Computed properties of YInBi2 (P4/mmm)

The starting structure is a calculated one from the Alexandria database (agm001123905).

The geometry is from r2SCAN (VASP, 450 eV cutoff) under symmetry constraints. Single-point runs followed with the hybrid HSE06 (VASP). Values from PBEsol (GPAW) and the machine-learned potential PET-OMat-S follow a separate relaxation.

Computing times, on virtual CPUs of a shared Intel Xeon server
Method | k-points | One run
r2SCAN (VASP) | 10×10×6 | not given
r2SCAN (GPAW) | 10×10×6 | 1.7 min on 6 CPUs
PBEsol (GPAW) | 10×10×6 | 1.9 min on 2 CPUs
OFR2 (VASP) | 10×10×6 | not given
r2SCAN+rVV10 (VASP) | 10×10×6 | not given
HSE06 (VASP) | 10×10×6 | not given
PET-OMat-S | n/a | under 1 s on 1 CPU
One run is the wall time to compute the 4-atom cell from scratch, at fixed geometry with those k-points, plus any analysis of its bands, orbitals and charges, which differs between methods. HSE06 (VASP) takes its exact exchange from every second k-point along each axis.

The Fermi velocity is from interpolated bands, which at times puts it 10 to 20% too low. HSE06 tends to make a metal's bands too wide and its moments too large, so a GGA is often nearer to measurement. The density of states is a broadened average over interpolated bands, and can be 20% or more from the value at the Fermi level itself.

{"space_group": "P4/mmm (No. 123)", "abc_angstrom": [4.24, 4.24, 6.533], "angles": [90, 90, 90], "sites": [["Y", "1a", 0, 0, 0], ["In", "1b", 0, 0, 0.5], ["Bi", "2h", 0.5, 0.5, 0.2385]]}

Formation energy (eV/atom): r2SCAN gives −0.475, PBEsol gives −0.469, PET-OMat-S gives −0.385
Volume per atom (Å³): r2SCAN gives 29.36, PBEsol gives 27.92, PET-OMat-S gives 30.14
Bulk modulus (GPa): PBEsol gives 54
Density of states at E_F (states/eV per atom): r2SCAN gives 0.48, HSE06 gives 0.40, PBEsol gives 0.55
Highest phonon at Γ (cm⁻¹): PBEsol gives 136, PET-OMat-S gives 140
Mean Fermi velocity (10⁵ m/s): r2SCAN gives 7.2, HSE06 gives 8.5, PBEsol gives 6.6

It has no band gap in r2SCAN, and the states at the Fermi level are mainly Y d and Bi p. It has none in HSE06 either.

At 0 K, PBEsol finds no imaginary vibration at the zone centre, though PET-OMat-S finds almost no stiffness against one strain.